Relaxed structures: CdHgSSe

A uniaxial stress strained CdHgSSe along [11-20]. Positive strain is tensile. Indices refer to the conventional cell of the ordered crystal (P3m1). The atoms and the rest of the lattice relaxed, so that the only stress is the imposed one.

CdHgSSe (P3m1), -1.5% uniaxial strain along [11-20], relaxed in PBE (VASP):
{"group": "Cm", "cell": {"a": 7.526, "b": 4.248, "c": 7.078, "beta": 90.02}, "sites": [["Cd", "2a", 0.3337, 0, 0.9886], ["Hg", "2a", 0.0001, 0, 0.5131], ["S", "2a", 0.0032, 0, 0.8798], ["Se", "2a", 0.3297, 0, 0.3701]]}

CdHgSSe (P3m1), -0.75% uniaxial strain along [11-20], relaxed in PBE (VASP):
{"group": "Cm", "cell": {"a": 7.499, "b": 4.281, "c": 7.066, "beta": 90.01}, "sites": [["Cd", "2a", 0.3335, 0, 0.9883], ["Hg", "2a", 0.0001, 0, 0.5127], ["S", "2a", 0.0016, 0, 0.8802], ["Se", "2a", 0.3315, 0, 0.3706]]}

CdHgSSe (P3m1), +0.75% uniaxial strain along [11-20], relaxed in PBE (VASP):
{"group": "Cm", "cell": {"a": 7.442, "b": 4.345, "c": 7.045, "beta": 90.01}, "sites": [["Cd", "2a", 0.1669, 0.5, 0.9876], ["Hg", "2a", 0.5, 0.5, 0.5118], ["S", "2a", 0.0017, 0, 0.881], ["Se", "2a", 0.1647, 0.5, 0.3713]]}

CdHgSSe (P3m1), +1.5% uniaxial strain along [11-20], relaxed in PBE (VASP):
{"group": "Cm", "cell": {"a": 7.414, "b": 4.378, "c": 7.033, "beta": 90.02}, "sites": [["Cd", "2a", 0.1674, 0.5, 0.9873], ["Hg", "2a", 0.4997, 0.5, 0.5113], ["S", "2a", 0.0035, 0, 0.8813], ["Se", "2a", 0.1627, 0.5, 0.3717]]}

CdHgSSe (P3m1), +1.5% uniaxial strain along [11-20], other dimensions held, relaxed in PBE (VASP):
{"group": "Cm", "cell": {"a": 7.47, "b": 4.378, "c": 7.056, "beta": 90.0}, "sites": [["Cd", "2a", 0.167, 0.5, 0.9874], ["Hg", "2a", 0.5, 0.5, 0.5111], ["S", "2a", 0.0021, 0, 0.8813], ["Se", "2a", 0.1642, 0.5, 0.372]]}
